Relaxed structures: Y3Sc2Sb3

The amount of La in Y3Sc2Sb3 was varied, by putting it in place of one Y atom in cells of 48, 32 and 16 atoms. In each cell the atoms and the lattice relaxed.

Y3Sc2Sb3 (P63/mcm), relaxed in PBEsol:
{"group": "P6_3/mcm", "cell": {"a": 8.679, "c": 6.034}, "sites": [["Sb", "6g", 0, 0.3953, 0.75], ["Sc", "4d", "1/3", "2/3", 0], ["Y", "6g", 0, 0.247, 0.25]]}

Y3Sc2Sb3 (P63/mcm), relaxed in HSE06:
{"group": "P6_3/mcm", "cell": {"a": 8.742, "c": 6.121}, "sites": [["Sb", "6g", 0, 0.3943, 0.75], ["Sc", "4d", "1/3", "2/3", 0], ["Y", "6g", 0, 0.2486, 0.25]]}

Y3Sc2Sb3 (P63/mcm), relaxed in HSE03:
{"group": "P6_3/mcm", "cell": {"a": 8.751, "c": 6.124}, "sites": [["Sb", "6g", 0, 0.3943, 0.75], ["Sc", "4d", "1/3", "2/3", 0], ["Y", "6g", 0, 0.2484, 0.25]]}

La substituting for Y in Y3Sc2Sb3 (P63/mcm), 5.56% La, relaxed in r2SCAN:
48
Lattice="4.3922 -7.6402 6.1448 4.3922 7.6402 6.1448 -8.7841 0 6.1446" pbc="T T T"
Sb 2.664 -4.636 4.603
Y 1.093 -1.917 4.627
Sb -5.322 0 4.563
Y -2.167 0 4.598
Y 1.093 1.917 4.627
Sb 2.664 4.636 4.603
Sc 0.008 -5.096 6.149
Sc 4.383 -2.526 6.143
Sc 4.383 2.526 6.143
Sc 0.008 5.096 6.149
Y 3.28 -5.709 7.683
Sb -2.663 -4.635 7.678
Sb 1.726 -2.996 7.686
Y -1.088 -1.907 7.68
La -6.652 0 7.677
Sb -3.42 0 7.677
Y 2.185 0 7.691
Sb 5.336 0 7.697
Y -1.088 1.907 7.68
Sb 1.726 2.996 7.686
Sb -2.663 4.635 7.678
Y 3.28 5.709 7.683
Sc 0.007 -5.09 9.214
Sc -4.393 -2.545 9.214
Sc 4.381 -2.524 9.227
Sc -4.393 2.545 9.214
Sc 4.381 2.524 9.227
Sc 0.007 5.09 9.214
Y -3.292 -5.722 10.733
Y -2.186 0 10.747
Y -3.292 5.722 10.733
Sb 2.661 -4.631 10.756
Sb -1.727 -2.995 10.753
Y 1.098 -1.898 10.754
Sb -5.331 0 10.788
Sb 3.463 0 10.763
Y 6.623 0 10.768
Y 1.098 1.898 10.754
Sb -1.727 2.995 10.753
Sb 2.661 4.631 10.756
Sc -0.004 -5.092 12.284
Sc -0.004 5.092 12.284
Sb -2.688 -4.553 13.826
Y -1.08 -1.879 13.826
Y 2.194 0 13.821
Sb 5.337 0 13.816
Y -1.08 1.879 13.826
Sb -2.688 4.553 13.826

La substituting for Y in Y3Sc2Sb3 (P63/mcm), 5.56% La, relaxed in PBEsol:
48
Lattice="4.3423 -7.553 6.0424 4.3423 7.553 6.0424 -8.6844 0 6.0422" pbc="T T T"
Sb 2.625 -4.569 4.525
Y 1.073 -1.88 4.548
Sb -5.245 0 4.487
Y -2.129 0 4.524
Y 1.073 1.88 4.548
Sb 2.625 4.569 4.525
Sc 0.008 -5.037 6.047
Sc 4.333 -2.499 6.041
Sc 4.333 2.499 6.041
Sc 0.008 5.037 6.047
La -6.587 0 7.549
Sb -3.398 0 7.549
Y 3.252 -5.659 7.555
Sb -2.625 -4.567 7.55
Sb 1.715 -2.976 7.557
Y -1.068 -1.873 7.552
Y 2.145 0 7.563
Sb 5.257 0 7.567
Y -1.068 1.873 7.552
Sb 1.715 2.976 7.557
Sb -2.625 4.567 7.55
Y 3.252 5.659 7.555
Sc 0.006 -5.031 9.06
Sc -4.345 -2.514 9.06
Sc 4.332 -2.496 9.073
Sc -4.345 2.514 9.06
Sc 4.332 2.496 9.073
Sc 0.006 5.031 9.06
Y -3.263 -5.671 10.556
Sb 2.623 -4.564 10.577
Sb -1.716 -2.976 10.575
Y 1.077 -1.865 10.575
Sb -5.254 0 10.607
Y -2.146 0 10.568
Sb 3.44 0 10.584
Y 6.561 0 10.586
Y 1.077 1.865 10.575
Sb -1.716 2.976 10.575
Sb 2.623 4.564 10.577
Y -3.263 5.671 10.556
Sc -0.006 -5.037 12.08
Sc -0.006 5.037 12.08
Sb -2.645 -4.491 13.596
Y -1.061 -1.844 13.595
Y 2.152 0 13.589
Sb 5.26 0 13.587
Y -1.061 1.844 13.595
Sb -2.645 4.491 13.596

La substituting for Y in Y3Sc2Sb3 (P63/mcm), 5.56% La, relaxed in HSE06:
48
Lattice="4.3747 -7.6058 6.1321 4.3747 7.6058 6.1321 -8.749 0 6.1319" pbc="T T T"
Sb 2.648 -4.608 4.591
Y 1.087 -1.905 4.617
Sb -5.292 0 4.555
Y -2.16 0 4.59
Y 1.087 1.905 4.617
Sb 2.648 4.608 4.591
Sc 0.009 -5.07 6.136
Sc 4.363 -2.516 6.13
Sc 4.363 2.516 6.13
Sc 0.009 5.07 6.136
Y 3.269 -5.686 7.668
Sb -2.647 -4.607 7.664
Sb 1.723 -2.99 7.67
Y -1.082 -1.897 7.664
La -6.621 0 7.662
Sb -3.415 0 7.662
Y 2.176 0 7.674
Sb 5.307 0 7.681
Y -1.082 1.897 7.664
Sb 1.723 2.99 7.67
Sb -2.647 4.607 7.664
Y 3.269 5.686 7.668
Sc 0.008 -5.066 9.196
Sc -4.376 -2.532 9.195
Sc 4.362 -2.514 9.207
Sc -4.376 2.532 9.195
Sc 4.362 2.514 9.207
Sc 0.008 5.066 9.196
Y -3.28 -5.699 10.711
Sb 2.646 -4.603 10.734
Sb -1.725 -2.99 10.733
Y 1.092 -1.889 10.73
Y -2.176 0 10.724
Sb 3.458 0 10.742
Y 6.595 0 10.743
Y 1.092 1.889 10.73
Sb -1.725 2.99 10.733
Sb 2.646 4.603 10.734
Y -3.28 5.699 10.711
Sb -5.301 0 10.763
Sc -0.003 -5.07 12.26
Sc -0.003 5.07 12.26
Sb -2.672 -4.527 13.796
Y -1.074 -1.87 13.797
Y 2.184 0 13.795
Sb 5.306 0 13.787
Y -1.074 1.87 13.797
Sb -2.672 4.527 13.796

La substituting for Y in Y3Sc2Sb3 (P63/mcm), 5.56% La, relaxed in HSE03:
48
Lattice="4.3796 -7.6156 6.1331 4.3796 7.6156 6.1331 -8.7588 0 6.1329" pbc="T T T"
Sb 2.651 -4.614 4.593
Y 1.087 -1.906 4.617
Sb -5.298 0 4.556
Y -2.16 0 4.591
Y 1.087 1.906 4.617
Sb 2.651 4.614 4.593
Sc 0.008 -5.078 6.137
Sc 4.369 -2.518 6.131
Sc 4.369 2.518 6.131
Sc 0.008 5.078 6.137
Y 3.273 -5.695 7.669
Sb -2.651 -4.613 7.665
Sb 1.725 -2.994 7.671
Y -1.083 -1.898 7.665
La -6.63 0 7.663
Sb -3.418 0 7.663
Y 2.177 0 7.675
Sb 5.313 0 7.682
Y -1.083 1.898 7.665
Sb 1.725 2.994 7.671
Sb -2.651 4.613 7.665
Y 3.273 5.695 7.669
Sc 0.007 -5.073 9.197
Sc -4.381 -2.536 9.196
Sc 4.368 -2.517 9.208
Sc -4.381 2.536 9.196
Sc 4.368 2.517 9.208
Sc 0.007 5.073 9.197
Y -3.285 -5.707 10.713
Sb 2.649 -4.609 10.735
Sb -1.727 -2.994 10.734
Y 1.093 -1.89 10.732
Y -2.177 0 10.726
Sb 3.462 0 10.743
Y 6.605 0 10.746
Y 1.093 1.89 10.732
Sb -1.727 2.994 10.734
Sb 2.649 4.609 10.735
Y -3.285 5.707 10.713
Sb -5.307 0 10.765
Sc -0.003 -5.076 12.262
Sc -0.003 5.076 12.262
Sb -2.675 -4.533 13.799
Y -1.074 -1.871 13.799
Y 2.184 0 13.796
Sb 5.312 0 13.79
Y -1.074 1.871 13.799
Sb -2.675 4.533 13.799

La substituting for Y in Y3Sc2Sb3 (P63/mcm), 8.33% La, relaxed in r2SCAN:
{"group": "Amm2", "cell": {"a": 12.306, "b": 15.313, "c": 8.786}, "sites": [["La", "2b", 0.5, 0, 0.2435], ["Sb", "2a", 0, 0, 0.6084], ["Sb", "2b", 0.5, 0, 0.611], ["Sb", "4c", 0.246, 0, 0.394], ["Sb", "4d", 0, 0.1965, 0.1972], ["Sb", "4e", 0.5, 0.2015, 0.193], ["Sb", "8f", 0.25, 0.1964, 0.8031], ["Sc", "8f", 0.1244, 0.167, 0.5008], ["Sc", "8f", 0.374, 0.1648, 0.4985], ["Y", "2a", 0, 0, 0.2492], ["Y", "4c", 0.2507, 0, 0.7538], ["Y", "4d", 0, 0.1246, 0.8758], ["Y", "4e", 0.5, 0.125, 0.8753], ["Y", "8f", 0.2483, 0.1254, 0.1251]]}

La substituting for Y in Y3Sc2Sb3 (P63/mcm), 8.33% La, relaxed in PBEsol:
{"group": "Amm2", "cell": {"a": 12.101, "b": 15.139, "c": 8.685}, "sites": [["La", "2b", 0.5, 0, 0.2418], ["Sb", "2a", 0, 0, 0.6063], ["Sb", "2b", 0.5, 0, 0.609], ["Sb", "4c", 0.2461, 0, 0.3959], ["Sb", "4d", 0, 0.1974, 0.198], ["Sb", "4e", 0.5, 0.2023, 0.1945], ["Sb", "8f", 0.2502, 0.1973, 0.8022], ["Sc", "8f", 0.1244, 0.167, 0.5007], ["Sc", "8f", 0.3742, 0.1648, 0.4984], ["Y", "2a", 0, 0, 0.2473], ["Y", "4c", 0.2505, 0, 0.7554], ["Y", "4d", 0, 0.1238, 0.8765], ["Y", "4e", 0.5, 0.124, 0.8764], ["Y", "8f", 0.2485, 0.1244, 0.1242]]}

La substituting for Y in Y3Sc2Sb3 (P63/mcm), 8.33% La, relaxed in HSE06:
{"group": "Amm2", "cell": {"a": 12.278, "b": 15.244, "c": 8.751}, "sites": [["La", "2b", 0.5, 0, 0.244], ["Sb", "2a", 0, 0, 0.6072], ["Sb", "2b", 0.5, 0, 0.6103], ["Sb", "4c", 0.2459, 0, 0.395], ["Sb", "4d", 0, 0.1969, 0.1976], ["Sb", "4e", 0.5, 0.2018, 0.1935], ["Sb", "8f", 0.2503, 0.1969, 0.8026], ["Sc", "8f", 0.1244, 0.1672, 0.5007], ["Sc", "8f", 0.3742, 0.1647, 0.4985], ["Y", "2a", 0, 0, 0.249], ["Y", "4c", 0.2507, 0, 0.7537], ["Y", "4d", 0, 0.1245, 0.8758], ["Y", "4e", 0.5, 0.1249, 0.8757], ["Y", "8f", 0.2483, 0.1252, 0.1249]]}

La substituting for Y in Y3Sc2Sb3 (P63/mcm), 8.33% La, relaxed in HSE03:
{"group": "Amm2", "cell": {"a": 12.283, "b": 15.262, "c": 8.76}, "sites": [["La", "2b", 0.5, 0, 0.2437], ["Sb", "2a", 0, 0, 0.6072], ["Sb", "2b", 0.5, 0, 0.6102], ["Sb", "4c", 0.246, 0, 0.395], ["Sb", "4d", 0, 0.1969, 0.1976], ["Sb", "4e", 0.5, 0.2019, 0.1935], ["Sb", "8f", 0.2502, 0.1969, 0.8026], ["Sc", "8f", 0.1244, 0.1671, 0.5007], ["Sc", "8f", 0.3742, 0.1647, 0.4985], ["Y", "2a", 0, 0, 0.2488], ["Y", "4c", 0.2507, 0, 0.7539], ["Y", "4d", 0, 0.1244, 0.8759], ["Y", "4e", 0.5, 0.1248, 0.8757], ["Y", "8f", 0.2483, 0.1251, 0.1248]]}

La substituting for Y in Y3Sc2Sb3 (P63/mcm), 16.7% La, relaxed in r2SCAN:
16
Lattice="0 0 -6.1796 4.394 -7.7058 0 -4.394 -7.7058 0" pbc="T T T"
Y -1.097 -13.478 -4.635
Sb 1.7 -12.31 -4.635
La -2.253 -7.706 -4.635
Sb 0.989 -7.706 -4.635
Sb 1.7 -3.102 -4.635
Y -1.097 -1.934 -4.635
Sc -0.007 -10.251 -3.086
Sc -0.007 -5.161 -3.086
Y 1.108 -13.46 -1.545
Sb 2.662 -10.728 -1.545
Sb -0.921 -7.706 -1.545
Y 2.255 -7.706 -1.545
Sb 2.662 -4.684 -1.545
Y 1.108 -1.952 -1.545
Sc -0.007 -10.251 -0.004
Sc -0.007 -5.161 -0.004

La substituting for Y in Y3Sc2Sb3 (P63/mcm), 16.7% La, relaxed in PBEsol:
16
Lattice="0 0 -6.0759 4.3423 -7.6187 0 -4.3423 -7.6187 0" pbc="T T T"
Y -1.076 -13.34 -4.557
Sb 1.692 -12.159 -4.557
La -2.244 -7.619 -4.557
Sb 0.957 -7.619 -4.557
Sb 1.692 -3.078 -4.557
Y -1.076 -1.897 -4.557
Sc -0.008 -10.134 -3.035
Sc -0.008 -5.103 -3.035
Y 1.087 -13.322 -1.519
Sb 2.624 -10.622 -1.519
Sb -0.891 -7.619 -1.519
Y 2.241 -7.619 -1.519
Sb 2.624 -4.616 -1.519
Y 1.087 -1.915 -1.519
Sc -0.008 -10.134 -0.003
Sc -0.008 -5.103 -0.003

La substituting for Y in Y3Sc2Sb3 (P63/mcm), 16.7% La, relaxed in HSE06:
16
Lattice="0 0 -6.1664 4.378 -7.6693 0 -4.378 -7.6693 0" pbc="T T T"
Y -1.09 -13.418 -4.625
Sb 1.699 -12.246 -4.625
La -2.243 -7.669 -4.625
Sb 0.976 -7.669 -4.625
Sb 1.699 -3.093 -4.625
Y -1.09 -1.92 -4.625
Sc -0.007 -10.204 -3.08
Sc -0.007 -5.134 -3.08
Y 1.101 -13.402 -1.542
Sb 2.648 -10.685 -1.542
Sb -0.908 -7.669 -1.542
Y 2.245 -7.669 -1.542
Sb 2.648 -4.653 -1.542
Y 1.101 -1.936 -1.542
Sc -0.007 -10.204 -0.003
Sc -0.007 -5.134 -0.003

La substituting for Y in Y3Sc2Sb3 (P63/mcm), 16.7% La, relaxed in HSE03:
16
Lattice="0 0 -6.1687 4.382 -7.6784 0 -4.382 -7.6784 0" pbc="T T T"
Y -1.09 -13.435 -4.627
Sb 1.7 -12.26 -4.627
La -2.247 -7.678 -4.627
Sb 0.976 -7.678 -4.627
Sb 1.7 -3.097 -4.627
Y -1.09 -1.922 -4.627
Sc -0.007 -10.216 -3.081
Sc -0.007 -5.141 -3.081
Y 1.101 -13.419 -1.542
Sb 2.65 -10.699 -1.542
Sb -0.909 -7.678 -1.542
Y 2.249 -7.678 -1.542
Sb 2.65 -4.658 -1.542
Y 1.101 -1.938 -1.542
Sc -0.007 -10.216 -0.003
Sc -0.007 -5.141 -0.003
